Relaxed structures: SnGeSSe3

In SnGeSSe3, one Se atom in 12 (site 1 of 3) was replaced by As or Te. All runs used one cell of 24 atoms, in which the atoms and the lattice relaxed.

SnGeSSe3 (P-1), relaxed in rVV10 (our DFT code):
{"group": "P-1", "cell": {"a": 3.778, "b": 6.561, "c": 12.394, "alpha": 104.56, "beta": 98.51, "gamma": 90.01}, "sites": [["Ge", "1a", 0, 0, 0], ["Ge", "1e", 0.5, 0.5, 0], ["S", "2i", 0.3112, 0.978, 0.6254], ["Se", "2i", 0.0624, 0.7302, 0.1271], ["Se", "2i", 0.1819, 0.5162, 0.3605], ["Se", "2i", 0.4375, 0.7739, 0.8729], ["Sn", "2i", 0.2498, 0.2457, 0.4995]]}

SnGeSSe3 (P-1), relaxed in r2SCAN+D3(BJ) (our DFT code):
{"group": "P-1", "cell": {"a": 3.674, "b": 6.355, "c": 12.797, "alpha": 75.68, "beta": 81.77, "gamma": 90.0}, "sites": [["Ge", "1a", 0, 0, 0], ["Ge", "1e", 0.5, 0.5, 0], ["S", "2i", 0.3097, 0.9774, 0.3804], ["Se", "2i", 0.0598, 0.7269, 0.8803], ["Se", "2i", 0.1842, 0.5183, 0.6318], ["Se", "2i", 0.4402, 0.7742, 0.1197], ["Sn", "2i", 0.2496, 0.2465, 0.5008]]}

SnGeSSe3 (P-1), relaxed in optB88-vdW (CP2K):
{"group": "P-1", "cell": {"a": 3.765, "b": 6.515, "c": 12.674, "alpha": 75.22, "beta": 81.52, "gamma": 90.0}, "sites": [["Ge", "1a", 0, 0, 0], ["Ge", "1e", 0.5, 0.5, 0], ["S", "2i", 0.3112, 0.9797, 0.3768], ["Se", "2i", 0.0618, 0.7295, 0.8758], ["Se", "2i", 0.1825, 0.5169, 0.636], ["Se", "2i", 0.4381, 0.7724, 0.1244], ["Sn", "2i", 0.2495, 0.2464, 0.501]]}

Te substituting for Se (site 1 of 3) in SnGeSSe3 (P-1), 1 in 12, relaxed in rVV10 (our DFT code):
24
Lattice="-1.5652 3.742 6.387 1.5689 3.7446 -6.3878 -12.6836 -1.878 0.0092" pbc="T T T"
Ge -10.988 1.861 -6.27
Se -0.372 3.729 -4.683
Se -3.836 3.766 -3.362
Ge 0.747 5.623 -3.16
Se -7.299 1.87 -3.066
Se -10.667 1.865 -1.731
Sn -5.953 -0.007 -1.584
Sn -5.948 3.743 -1.583
Te -1.441 1.849 -1.504
Se -1.215 5.61 -1.402
S -4.797 1.866 -0.163
S -4.772 5.611 -0.169
S -7.949 -0.02 0.132
Ge -12.541 1.894 0.115
S -7.946 3.756 0.129
Se -11.403 0.002 1.519
Sn -6.815 1.867 1.535
Se -11.382 3.743 1.511
Sn -6.748 5.61 1.556
Se -1.936 3.753 1.685
Se -5.403 3.708 3.021
Ge -0.788 5.617 3.183
Se -8.898 1.867 3.338
Se -12.24 1.864 4.666

Te substituting for Se (site 1 of 3) in SnGeSSe3 (P-1), 1 in 12, relaxed in r2SCAN+D3(BJ) (our DFT code):
24
Lattice="-1.5638 3.6776 6.2023 1.5645 3.6799 -6.2036 -12.7946 -1.8406 -0.0241" pbc="T T T"
Se -0.332 3.68 -4.502
Se -3.945 3.689 -3.264
Ge -11.982 3.679 -3.106
Se -7.325 1.837 -3.007
Se -10.813 1.86 -1.704
Sn -6.022 -0.003 -1.558
Sn -6.022 3.678 -1.558
Te -1.349 1.841 -1.385
Se -1.132 5.519 -1.404
S -4.884 1.837 -0.174
S -4.867 5.516 -0.182
Ge -12.732 1.86 0.026
Ge -12.732 5.497 0.025
S -7.971 -0.01 0.117
S -7.968 3.685 0.116
Se -11.586 -0.001 1.425
Se -11.569 3.679 1.373
Sn -6.838 1.838 1.489
Sn -6.809 5.516 1.497
Se -1.895 3.68 1.703
Se -5.507 3.665 2.938
Ge -13.552 3.678 3.079
Se -8.902 1.838 3.201
Se -12.379 1.817 4.502

Te substituting for Se (site 1 of 3) in SnGeSSe3 (P-1), 1 in 12, relaxed in optB88-vdW (CP2K):
24
Lattice="-1.5603 3.736 6.3732 1.5744 3.74 -6.3722 -12.8168 -1.8928 -0.0227" pbc="T T T"
Ge -11.121 1.851 -6.281
Se -0.356 3.729 -4.652
Se -3.908 3.742 -3.378
Ge -12.027 -0.014 -3.207
Se -7.362 1.856 -3.08
Ge 0.77 5.619 -3.142
Se -10.797 1.845 -1.741
Sn -6.012 3.724 -1.605
Te -1.432 1.841 -1.502
Se -1.197 5.598 -1.399
S -4.861 1.849 -0.185
S -4.832 5.589 -0.19
S -8.017 -0.028 0.108
Ge -12.676 1.886 0.092
S -8.01 3.738 0.106
Se -11.538 -0.01 1.481
Sn -6.877 1.852 1.515
Se -11.511 3.728 1.475
Sn -6.812 5.59 1.533
Se -1.921 3.753 1.701
Se -5.476 3.692 2.99
Se -8.956 1.854 3.307
Se -12.368 1.846 4.632
Sn -7.581 3.717 4.767
